Relaxed structures: Nb

Hydrostatic pressure was applied to Nb. The atoms and the lattice relaxed at each pressure.

Nb (Im-3m), relaxed in vdW-DF-cx (Quantum ESPRESSO):
{"group": "Im-3m", "cell": {"a": 3.273}, "sites": [["Nb", "2a", 0, 0, 0]]}

Nb (Im-3m), at 2 GPa, relaxed in vdW-DF-cx (Quantum ESPRESSO):
{"group": "Im-3m", "cell": {"a": 3.262}, "sites": [["Nb", "2a", 0, 0, 0]]}

Nb (Im-3m), at 2 GPa, relaxed in SCAN (GPAW):
{"group": "Im-3m", "cell": {"a": 3.278}, "sites": [["Nb", "2a", 0, 0, 0]]}

Nb (Im-3m), at 2 GPa, relaxed in PBE (SIESTA):
{"group": "Im-3m", "cell": {"a": 3.301}, "sites": [["Nb", "2a", 0, 0, 0]]}

Nb (Im-3m), at 4 GPa, relaxed in vdW-DF-cx (Quantum ESPRESSO):
{"group": "Im-3m", "cell": {"a": 3.25}, "sites": [["Nb", "2a", 0, 0, 0]]}

Nb (Im-3m), at 4 GPa, relaxed in SCAN (GPAW):
{"group": "Im-3m", "cell": {"a": 3.266}, "sites": [["Nb", "2a", 0, 0, 0]]}

Nb (Im-3m), at 6 GPa, relaxed in vdW-DF-cx (Quantum ESPRESSO):
{"group": "Im-3m", "cell": {"a": 3.239}, "sites": [["Nb", "2a", 0, 0, 0]]}

Nb (Im-3m), at 6 GPa, relaxed in SCAN (GPAW):
{"group": "Im-3m", "cell": {"a": 3.255}, "sites": [["Nb", "2a", 0, 0, 0]]}
